Relaxed structures: CdCoC2O6

One point defect at a time was put into CdCoC2O6: O vacancy; C-on-Cd antisite. The perfect cell has 40 atoms. Its lattice was held, and the atoms relaxed.

CdCoC2O6 (R-3), spin-polarized, relaxed in HSE06:
{"group": "R-3", "cell": {"a": 4.798, "c": 15.74}, "sites": [["C", "6c", 0, 0, 0.2443], ["Cd", "3a", 0, 0, 0], ["Co", "3b", 0, 0, 0.5], ["O", "18f", 0.0206, 0.7442, 0.2449]]}

CdCoC2O6 (R-3), spin-polarized, relaxed in r2SCAN+rVV10:
{"group": "R-3", "cell": {"a": 4.787, "c": 15.393}, "sites": [["C", "6c", 0, 0, 0.2443], ["Cd", "3a", 0, 0, 0], ["Co", "3b", 0, 0, 0.5], ["O", "18f", 0.0222, 0.7432, 0.2449]]}

A neutral O vacancy in CdCoC2O6 (R-3), 40-atom cell, spin-polarized, relaxed in HSE06:
39
Lattice="-4.7978 2.77 -5.2468 4.7978 2.77 -5.2468 0 -5.54 -5.2468" pbc="T T T"
O -1.28 -0.061 -11.945
C -0.002 0.015 -11.921
O 0.566 1.165 -11.923
O 0.699 -1.049 -11.839
Cd -2.371 1.382 -10.494
Cd 2.388 1.378 -10.499
Cd -0.004 5.518 -10.486
Cd -0.296 -2.431 -10.209
C -2.278 -1.579 -9.29
O -2.873 -0.461 -9.211
O -2.995 -2.632 -9.09
O 1.778 -2.516 -9.113
C 2.346 -1.372 -9.092
O 3.624 -1.279 -9.125
O 1.624 -0.307 -9.078
O -0.551 1.57 -9.073
C 0.004 2.729 -9.076
O 1.278 2.818 -9.086
O -0.716 3.785 -9.106
Co 2.387 4.12 -7.841
Co 0.067 0.105 -7.68
O -1.271 -2.813 -6.688
C 0.005 -2.754 -6.666
O 0.587 -1.607 -6.656
O -1.676 0.307 -6.653
O -3.671 1.268 -6.674
C -2.393 1.374 -6.686
O -1.837 2.515 -6.701
O 0.706 -3.818 -6.637
O 3.092 0.342 -6.627
O 1.132 1.397 -6.559
C 2.4 1.424 -6.608
O 3.01 2.556 -6.627
O -0.543 -1.176 -3.894
C 0.008 -0.012 -3.858
O 1.285 0.067 -3.859
O -0.712 1.038 -3.842
Co 2.382 1.379 -2.651
Co 0.005 -2.783 -2.649

A neutral O vacancy in CdCoC2O6 (R-3), 40-atom cell, spin-polarized, relaxed in PBEsol:
39
Lattice="-4.7792 2.7592 -5.1464 4.7792 2.7592 -5.1464 0 -5.5185 -5.1464" pbc="T T T"
O -1.293 -0.066 -11.723
C -0.002 0.014 -11.698
O 0.568 1.175 -11.71
O 0.705 -1.059 -11.613
Cd -2.365 1.386 -10.296
Cd -0.014 5.483 -10.295
Cd -0.31 -2.365 -9.95
C -2.293 -1.567 -9.086
O -2.897 -0.447 -9.013
O -2.995 -2.637 -8.888
O 1.776 -2.522 -8.941
C 2.347 -1.367 -8.918
O 3.635 -1.269 -8.95
O 1.619 -0.294 -8.901
O -0.544 1.542 -8.901
C 0.006 2.715 -8.898
O 1.29 2.817 -8.909
O -0.729 3.775 -8.92
Co 2.373 4.102 -7.69
Co 0.065 0.079 -7.557
O -1.279 -2.826 -6.556
O -3.66 1.255 -6.553
C -2.37 1.372 -6.563
O -1.812 2.523 -6.573
O 0.724 -3.824 -6.513
C 0.007 -2.755 -6.539
O 0.586 -1.595 -6.534
O -1.646 0.294 -6.54
O 3.096 0.332 -6.516
O 1.104 1.377 -6.457
C 2.381 1.412 -6.5
O 2.987 2.561 -6.52
Cd -2.395 -1.384 -5.157
O -0.537 -1.178 -3.813
C 0.01 0.001 -3.781
O 1.299 0.088 -3.779
O -0.722 1.054 -3.763
Co 0.017 -2.769 -2.613
Co 2.375 1.373 -2.591

A neutral O vacancy in CdCoC2O6 (R-3), 40-atom cell, spin-polarized, relaxed in r2SCAN:
39
Lattice="-4.7976 2.7699 -5.1855 4.7976 2.7699 -5.1855 0 -5.5398 -5.1855" pbc="T T T"
O -1.287 -0.066 -11.806
C -0.002 0.015 -11.784
O 0.565 1.172 -11.788
O 0.705 -1.054 -11.707
Cd -2.373 1.387 -10.372
Cd 2.388 1.374 -10.378
Cd -0.003 5.514 -10.365
Cd -0.292 -2.426 -10.082
C -2.283 -1.56 -9.159
O -2.902 -0.445 -9.083
O -2.991 -2.629 -8.975
O 1.786 -2.527 -9.01
C 2.351 -1.375 -8.989
O 3.634 -1.274 -9.022
O 1.621 -0.307 -8.973
O -0.548 1.559 -8.968
C 0.005 2.726 -8.97
O 1.286 2.822 -8.978
O -0.723 3.785 -8.998
Co 2.387 4.122 -7.752
Co 0.062 0.088 -7.605
O 0.717 -3.828 -6.559
O -1.275 -2.825 -6.608
C 0.007 -2.761 -6.588
O 0.588 -1.606 -6.581
O -1.666 0.299 -6.578
O 3.091 0.341 -6.561
O -3.672 1.262 -6.593
C -2.387 1.372 -6.605
O -1.83 2.52 -6.617
O 3.001 2.564 -6.556
O 1.115 1.394 -6.479
C 2.39 1.425 -6.534
O -0.543 -1.177 -3.847
C 0.009 -0.005 -3.814
O 1.293 0.075 -3.808
O -0.717 1.048 -3.803
Co 0.013 -2.781 -2.629
Co 2.385 1.379 -2.617

A neutral O vacancy in CdCoC2O6 (R-3), 40-atom cell, spin-polarized, relaxed in r2SCAN+rVV10:
39
Lattice="-4.787 2.7637 -5.131 4.787 2.7637 -5.131 0 -5.5275 -5.131" pbc="T T T"
O -1.288 -0.067 -11.681
C -0.003 0.014 -11.659
O 0.563 1.171 -11.663
O 0.703 -1.055 -11.584
Cd -2.369 1.388 -10.264
Cd 2.382 1.369 -10.269
Cd -0.001 5.499 -10.255
Cd -0.289 -2.42 -9.971
C -2.277 -1.542 -9.05
O -2.906 -0.432 -8.975
O -2.98 -2.616 -8.877
O 1.784 -2.528 -8.922
C 2.347 -1.375 -8.9
O 3.629 -1.271 -8.933
O 1.615 -0.309 -8.884
O -0.545 1.551 -8.88
C 0.006 2.719 -8.878
O 1.286 2.818 -8.885
O -0.724 3.776 -8.906
Co 2.382 4.114 -7.671
Co 0.057 0.077 -7.536
O 0.719 -3.824 -6.486
O -1.273 -2.824 -6.536
C 0.008 -2.758 -6.516
O 0.587 -1.604 -6.513
O -1.659 0.295 -6.505
O 3.082 0.338 -6.499
O -3.663 1.259 -6.519
C -2.378 1.368 -6.53
C 2.379 1.422 -6.466
O -1.819 2.515 -6.542
O 2.992 2.56 -6.486
O 1.104 1.39 -6.407
O -0.543 -1.172 -3.81
C 0.009 -0.001 -3.778
O 1.292 0.078 -3.768
O -0.717 1.052 -3.769
Co 0.017 -2.773 -2.608
Co 2.381 1.375 -2.587

A neutral C-on-Cd antisite in CdCoC2O6 (R-3), 40-atom cell, spin-polarized, relaxed in HSE06:
40
Lattice="-4.7978 2.77 -5.2468 4.7978 2.77 -5.2468 0 -5.54 -5.2468" pbc="T T T"
O -1.303 -0.069 -11.996
C -0.024 0.006 -11.91
O 0.532 1.162 -11.909
O 0.696 -1.038 -11.788
Cd -2.327 1.391 -10.461
Cd 2.329 1.47 -10.491
O 3.649 -1.147 -9.69
C 2.375 -1.442 -9.267
O 1.965 -2.609 -9.182
O -1.048 -1.26 -9.134
O 1.727 -0.4 -9.059
O -0.51 1.546 -9.148
C 0.036 2.717 -9.052
O 1.322 2.782 -9.093
O -2.885 -2.494 -8.979
C -2.343 -1.373 -9.037
O -3.048 -0.29 -9.039
O -0.623 3.761 -8.931
Co -0.006 -0.03 -7.856
Co -2.278 4.053 -7.94
Co 2.297 4.15 -7.934
Co -4.718 0.091 -7.762
O 2.835 2.51 -6.823
O -1.41 -2.73 -6.697
O 3.123 0.305 -6.703
O -3.615 1.332 -6.715
C 2.37 1.358 -6.71
O 0.635 -1.882 -6.628
O -1.623 0.345 -6.556
O 1.089 1.168 -6.574
C -2.375 1.4 -6.649
O -1.793 2.554 -6.644
C -0.197 -2.782 -6.456
O 0.294 -4.023 -6.028
Cd -0.046 2.706 -5.265
C -0.351 -4.804 -5.157
O -0.514 -1.149 -3.914
C 0.045 -0.004 -3.815
O 1.329 0.071 -3.827
O -0.641 1.071 -3.741

A neutral C-on-Cd antisite in CdCoC2O6 (R-3), 40-atom cell, spin-polarized, relaxed in PBEsol:
40
Lattice="-4.7792 2.7592 -5.1464 4.7792 2.7592 -5.1464 0 -5.5185 -5.1464" pbc="T T T"
O -1.318 -0.083 -11.763
C -0.029 -0.001 -11.689
O 0.531 1.166 -11.695
O 0.703 -1.052 -11.578
Cd -2.319 1.385 -10.268
Cd 2.313 1.451 -10.28
O 3.669 -1.169 -9.479
C 2.374 -1.454 -9.082
O 1.943 -2.628 -8.999
O -0.513 1.54 -8.952
C -2.332 -1.37 -8.855
O -1.026 -1.243 -8.947
O 1.721 -0.396 -8.889
O -3.052 -0.289 -8.859
C 0.03 2.726 -8.864
O 1.325 2.801 -8.902
O -2.865 -2.512 -8.804
O -0.638 3.781 -8.752
Co -2.291 4.031 -7.785
Co 2.304 4.141 -7.758
Co 0.012 -0.03 -7.704
Co -4.704 0.066 -7.64
O 2.831 2.54 -6.667
O -1.416 -2.73 -6.583
O 3.137 0.313 -6.577
O -3.636 1.331 -6.616
C 2.373 1.366 -6.581
O 0.628 -1.829 -6.511
O 1.078 1.169 -6.468
C -2.384 1.394 -6.53
O -1.805 2.566 -6.518
O -1.618 0.341 -6.431
C -0.19 -2.758 -6.346
O 0.333 -4.017 -5.943
Cd -0.044 2.693 -5.159
C -0.306 -4.823 -5.074
O -0.524 -1.168 -3.828
O 1.327 0.077 -3.771
C 0.034 -0.01 -3.741
O -0.664 1.072 -3.656

A neutral C-on-Cd antisite in CdCoC2O6 (R-3), 40-atom cell, spin-polarized, relaxed in r2SCAN:
40
Lattice="-4.7976 2.7699 -5.1855 4.7976 2.7699 -5.1855 0 -5.5398 -5.1855" pbc="T T T"
O -1.315 -0.075 -11.854
C -0.029 0.004 -11.776
O 0.528 1.166 -11.785
O 0.698 -1.043 -11.655
Cd 2.314 1.458 -10.36
Cd -2.328 1.403 -10.347
O 3.686 -1.16 -9.535
C 2.39 -1.449 -9.152
O 1.967 -2.619 -9.081
O -1.036 -1.253 -9.026
O 1.734 -0.4 -8.955
O -0.512 1.544 -9.03
O 1.318 2.8 -8.974
O -2.879 -2.5 -8.888
C -2.339 -1.369 -8.939
O -3.05 -0.284 -8.943
C 0.027 2.728 -8.937
O -0.645 3.773 -8.826
Co 0.004 -0.032 -7.759
Co -2.304 4.053 -7.834
Co 2.299 4.16 -7.829
Co -4.726 0.075 -7.705
O 2.836 2.53 -6.722
O -1.413 -2.735 -6.62
O 0.637 -1.866 -6.57
O 3.138 0.312 -6.626
O -3.633 1.319 -6.643
C -2.387 1.393 -6.57
C 2.378 1.366 -6.625
O -1.808 2.557 -6.562
O -1.622 0.339 -6.475
O 1.089 1.168 -6.498
C -0.193 -2.773 -6.394
O 0.319 -4.035 -5.98
Cd -0.039 2.705 -5.199
C -0.307 -4.834 -5.104
O -0.526 -1.154 -3.872
C 0.033 -0.003 -3.768
O 1.323 0.075 -3.783
O -0.657 1.077 -3.682

A neutral C-on-Cd antisite in CdCoC2O6 (R-3), 40-atom cell, spin-polarized, relaxed in r2SCAN+rVV10:
40
Lattice="-4.787 2.7637 -5.131 4.787 2.7637 -5.131 0 -5.5275 -5.131" pbc="T T T"
O -1.318 -0.073 -11.727
C -0.032 0.005 -11.654
O 0.526 1.166 -11.668
O 0.696 -1.041 -11.532
Cd -2.325 1.41 -10.241
Cd 2.301 1.449 -10.25
O 3.7 -1.173 -9.419
C 2.398 -1.452 -9.055
O 1.964 -2.619 -8.99
C -2.336 -1.361 -8.855
O -1.034 -1.25 -8.935
O 1.743 -0.4 -8.861
O -3.044 -0.275 -8.858
O -0.512 1.54 -8.933
O 1.311 2.801 -8.875
O -2.882 -2.49 -8.811
C 0.02 2.727 -8.843
O -0.657 3.769 -8.74
Co 0.009 -0.034 -7.675
Co -2.316 4.045 -7.737
Co 2.291 4.157 -7.746
Co -4.719 0.07 -7.64
O 3.139 0.315 -6.551
O -3.633 1.31 -6.561
O 2.837 2.535 -6.635
O -1.41 -2.734 -6.549
O 0.639 -1.86 -6.515
C -2.386 1.387 -6.492
C 2.38 1.369 -6.546
O -1.809 2.552 -6.485
O -1.618 0.336 -6.402
O 1.091 1.169 -6.424
C -0.188 -2.771 -6.336
O 0.334 -4.032 -5.935
C -0.285 -4.844 -5.06
Cd -0.034 2.7 -5.141
O -0.533 -1.153 -3.838
C 0.025 -0.002 -3.727
O 1.314 0.076 -3.739
O -0.664 1.078 -3.636
